Relaxed structures: LuRe6Sn6

In LuRe6Sn6, every Re atom was replaced by Mn or W. Each began in the structure of LuRe6Sn6, and the atoms and the lattice relaxed within its symmetry.

LuMn6Sn6 (P6/mmm), spin-polarized, relaxed in PBEsol (VASP):
{"group": "P6/mmm", "cell": {"a": 5.353, "c": 8.818}, "sites": [["Lu", "1a", 0, 0, 0], ["Mn", "6i", 0, 0.5, 0.2478], ["Sn", "2c", "1/3", "2/3", 0], ["Sn", "2d", "1/3", "2/3", 0.5], ["Sn", "2e", 0, 0, 0.3318]]}

LuMn6Sn6 (P6/mmm), held on the lattice of LuRe6Sn6, spin-polarized, relaxed in PBEsol (VASP):
{"group": "P6/mmm", "cell": {"a": 5.463, "c": 9.275}, "sites": [["Lu", "1a", 0, 0, 0], ["Mn", "6i", 0, 0.5, 0.2474], ["Sn", "2c", "1/3", "2/3", 0], ["Sn", "2d", "1/3", "2/3", 0.5], ["Sn", "2e", 0, 0, 0.3262]]}
